Relaxed structures: Y2O2Te

A uniaxial stress strained Y2O2Te along [100]. Positive strain is tensile. Indices refer to the conventional cell of the ordered crystal (I4/mmm). The atoms and the rest of the lattice relaxed, so that the only stress is the imposed one.

Y2O2Te (I4/mmm), relaxed in HSE06 (VASP):
{"group": "I4/mmm", "cell": {"a": 3.912, "c": 12.442}, "sites": [["O", "4d", 0, 0.5, 0.25], ["Te", "2a", 0, 0, 0], ["Y", "4e", 0, 0, 0.3363]]}

Y2O2Te (I4/mmm), relaxed in LDA (VASP):
{"group": "I4/mmm", "cell": {"a": 3.858, "c": 12.178}, "sites": [["O", "4d", 0, 0.5, 0.25], ["Te", "2a", 0, 0, 0], ["Y", "4e", 0, 0, 0.3382]]}

Y2O2Te (I4/mmm), -0.8% uniaxial strain along [100], relaxed in HSE06 (VASP):
{"group": "Immm", "cell": {"a": 3.881, "b": 3.918, "c": 12.467}, "sites": [["O", "4j", 0, 0.5, 0.2505], ["Te", "2a", 0, 0, 0], ["Y", "4i", 0, 0, 0.3366]]}

Y2O2Te (I4/mmm), -0.8% uniaxial strain along [100], relaxed in PBEsol (Quantum ESPRESSO):
{"group": "Immm", "cell": {"a": 3.856, "b": 3.893, "c": 12.326}, "sites": [["O", "4j", 0, 0.5, 0.2506], ["Te", "2a", 0, 0, 0], ["Y", "4i", 0, 0, 0.3379]]}

Y2O2Te (I4/mmm), -0.8% uniaxial strain along [100], relaxed in r2SCAN (VASP):
{"group": "Immm", "cell": {"a": 3.894, "b": 3.931, "c": 12.483}, "sites": [["O", "4j", 0, 0.5, 0.2505], ["Te", "2a", 0, 0, 0], ["Y", "4i", 0, 0, 0.3371]]}

Y2O2Te (I4/mmm), -0.8% uniaxial strain along [100], relaxed in LDA (VASP):
{"group": "Immm", "cell": {"a": 3.827, "b": 3.864, "c": 12.204}, "sites": [["O", "4j", 0, 0.5, 0.2506], ["Te", "2a", 0, 0, 0], ["Y", "4i", 0, 0, 0.3385]]}

Y2O2Te (I4/mmm), +0.8% uniaxial strain along [100], relaxed in HSE06 (VASP):
{"group": "Immm", "cell": {"a": 3.906, "b": 3.943, "c": 12.418}, "sites": [["O", "4j", 0, 0.5, 0.2504], ["Te", "2a", 0, 0, 0], ["Y", "4i", 0, 0, 0.336]]}

Y2O2Te (I4/mmm), +0.8% uniaxial strain along [100], relaxed in PBEsol (Quantum ESPRESSO):
{"group": "Immm", "cell": {"a": 3.881, "b": 3.918, "c": 12.274}, "sites": [["O", "4j", 0, 0.5, 0.2505], ["Te", "2a", 0, 0, 0], ["Y", "4i", 0, 0, 0.3373]]}

Y2O2Te (I4/mmm), +0.8% uniaxial strain along [100], relaxed in r2SCAN (VASP):
{"group": "Immm", "cell": {"a": 3.92, "b": 3.957, "c": 12.432}, "sites": [["O", "4j", 0, 0.5, 0.2504], ["Te", "2a", 0, 0, 0], ["Y", "4i", 0, 0, 0.3365]]}

Y2O2Te (I4/mmm), +0.8% uniaxial strain along [100], relaxed in LDA (VASP):
{"group": "Immm", "cell": {"a": 3.853, "b": 3.889, "c": 12.15}, "sites": [["O", "4j", 0, 0.5, 0.2506], ["Te", "2a", 0, 0, 0], ["Y", "4i", 0, 0, 0.3379]]}

Y2O2Te (I4/mmm), +1.6% uniaxial strain along [100], relaxed in HSE06 (VASP):
{"group": "Immm", "cell": {"a": 3.901, "b": 3.975, "c": 12.394}, "sites": [["O", "4j", 0, 0.5, 0.2508], ["Te", "2a", 0, 0, 0], ["Y", "4i", 0, 0, 0.3357]]}

Y2O2Te (I4/mmm), +1.6% uniaxial strain along [100], relaxed in PBEsol (Quantum ESPRESSO):
{"group": "Immm", "cell": {"a": 3.876, "b": 3.949, "c": 12.248}, "sites": [["O", "4j", 0, 0.5, 0.251], ["Te", "2a", 0, 0, 0], ["Y", "4i", 0, 0, 0.337]]}

Y2O2Te (I4/mmm), +1.6% uniaxial strain along [100], relaxed in r2SCAN (VASP):
{"group": "Immm", "cell": {"a": 3.915, "b": 3.988, "c": 12.409}, "sites": [["O", "4j", 0, 0.5, 0.2509], ["Te", "2a", 0, 0, 0], ["Y", "4i", 0, 0, 0.3362]]}

Y2O2Te (I4/mmm), +1.6% uniaxial strain along [100], relaxed in LDA (VASP):
{"group": "Immm", "cell": {"a": 3.848, "b": 3.92, "c": 12.124}, "sites": [["O", "4j", 0, 0.5, 0.2511], ["Te", "2a", 0, 0, 0], ["Y", "4i", 0, 0, 0.3375]]}

Y2O2Te (I4/mmm), +1.6% uniaxial strain along [100], other dimensions held, relaxed in HSE06 (VASP):
{"group": "Immm", "cell": {"a": 3.912, "b": 3.975, "c": 12.442}, "sites": [["O", "4j", 0, 0.5, 0.2507], ["Te", "2a", 0, 0, 0], ["Y", "4i", 0, 0, 0.3354]]}

Y2O2Te (I4/mmm), +1.6% uniaxial strain along [100], other dimensions held, relaxed in PBEsol (Quantum ESPRESSO):
{"group": "Immm", "cell": {"a": 3.887, "b": 3.949, "c": 12.301}, "sites": [["O", "4j", 0, 0.5, 0.2508], ["Te", "2a", 0, 0, 0], ["Y", "4i", 0, 0, 0.3367]]}

Y2O2Te (I4/mmm), +1.6% uniaxial strain along [100], other dimensions held, relaxed in r2SCAN (VASP):
{"group": "Immm", "cell": {"a": 3.925, "b": 3.988, "c": 12.46}, "sites": [["O", "4j", 0, 0.5, 0.2507], ["Te", "2a", 0, 0, 0], ["Y", "4i", 0, 0, 0.3359]]}

Y2O2Te (I4/mmm), +1.6% uniaxial strain along [100], other dimensions held, relaxed in LDA (VASP):
{"group": "Immm", "cell": {"a": 3.858, "b": 3.92, "c": 12.18}, "sites": [["O", "4j", 0, 0.5, 0.2509], ["Te", "2a", 0, 0, 0], ["Y", "4i", 0, 0, 0.3372]]}
